Relaxed structures: Ru2PSb

Films of Ru2PSb with (010) faces were cut to different thicknesses. Each has the bulk's composition, and bare surfaces. Indices refer to the conventional cell of the ordered crystal (Pmn21). The in-plane lattice was held at the bulk's, and all atoms relaxed.

The (010) surface of Ru2PSb (Pmn21), 6.5 Å film, relaxed in PBE:
8
Lattice="6.268 0 0 0 3.1407 0 0 0 18.9908" pbc="T T F"
Sb 5.829 1.57 6.578
Ru 1.856 1.57 8.002
Ru 4.41 0 8.338
P 0.442 0 9.013
P 3.576 1.57 9.978
Ru 1.276 1.57 10.653
Ru 4.99 0 10.989
Sb 2.695 0 12.413

The (010) surface of Ru2PSb (Pmn21), 12.9 Å film, relaxed in PBE:
16
Lattice="6.268 0 0 0 3.1407 0 0 0 25.4563" pbc="T T F"
Sb 5.744 1.57 6.613
Ru 1.71 1.57 8.094
Ru 4.195 0 8.276
P 0.339 0 9.078
P 3.6 1.57 9.921
Ru 1.436 1.57 10.843
Ru 5.169 0 10.933
Sb 2.878 0 12.473
Sb 6.012 1.57 12.983
Ru 2.035 1.57 14.523
Ru 4.57 0 14.613
P 0.466 0 15.535
P 3.473 1.57 16.378
Ru 1.061 1.57 17.18
Ru 4.844 0 17.363
Sb 2.61 0 18.843

The (010) surface of Ru2PSb (Pmn21), 19.4 Å film, relaxed in PBE:
24
Lattice="6.268 0 0 0 3.1407 0 0 0 31.9218" pbc="T T F"
Sb 5.713 1.57 6.615
Ru 1.682 1.57 8.085
Ru 4.167 0 8.285
P 0.313 0 9.084
P 3.572 1.57 9.931
Ru 1.409 1.57 10.83
Ru 5.137 0 10.938
Sb 2.803 0 12.497
Sb 5.984 1.57 12.983
Ru 4.468 0 14.596
Ru 1.908 1.57 14.573
P 0.451 0 15.611
P 3.585 1.57 16.311
Ru 5.042 0 17.349
Ru 1.334 1.57 17.326
Sb 2.85 0 18.939
Sb 5.937 1.57 19.425
Ru 2.003 1.57 20.984
Ru 4.543 0 21.092
P 0.438 0 21.99
P 3.447 1.57 22.838
Ru 1.033 1.57 23.636
Ru 4.816 0 23.837
Sb 2.579 0 25.306
